Computed properties of Ba2MnVSb4 (I-4m2)

The starting structure is that of BaMnSb2 (I4/mmm), with 1/2 of the Mn replaced by V in one ordered arrangement.

The geometry is from PBEsol (420 eV cutoff) under symmetry constraints. Values from the machine-learned potential MACE-MPA-0 follow a separate relaxation.

Computing times, on virtual CPUs of a shared Intel Xeon (Granite Rapids) server
Method | k-points | One run
PBEsol | 9×9×9 | 1.9 min on 6 CPUs
MACE-MPA-0 | n/a | under 1 s on 1 CPU
One run is the wall time to compute the 8-atom cell from scratch, at fixed geometry with those k-points, plus any analysis of its bands, orbitals and charges, which differs between methods.

A machine-learned potential finds that this structure, once disturbed, distorts and gains at least 8 meV per atom. The density of states is a broadened average over interpolated bands, and can be 20% or more from the value at the Fermi level itself. The formation energy's elemental references include antiferromagnetic fcc Mn. Bulk Ba2MnVSb4 was computed with parallel spins. At its relaxed geometry under PBEsol, the lower of two antiparallel starts ends about 140 meV per magnetic atom lower, so the moment, gap and stability given are not the ground state's.

Method | Formation energy (eV/atom) | Spin moment per atom (μB) | Volume per atom (Å³) | Density of states at E_F (states/eV per atom)
PBEsol | −0.447 | 0.54 | 28.51 | 0.74
MACE-MPA-0 | −0.464 | n/a | 30.63 | n/a

It has no band gap in PBEsol, and the states at the Fermi level are mainly V d and Mn d.

At 0 K, MACE-MPA-0 finds it unstable, with imaginary vibration at the zone centre (down to 67i cm⁻¹).

The crystal is tetragonal (I-4m2). Its primitive cell in POSCAR format:
Ba2MnVSb4
1.0
0 -4.3459 0
-4.3459 0 0
2.1729 -2.1729 -12.0783
V Mn Sb Ba
1 1 4 2
Direct
0.25 0.25 0.5
0.75 0.75 0.5
0.6871 0.3129 0.6259
0.3129 0.6871 0.3741
0.0001 0.4999 0.9998
0.4999 0.0001 0.0002
0.8862 0.1138 0.2276
0.1138 0.8862 0.7724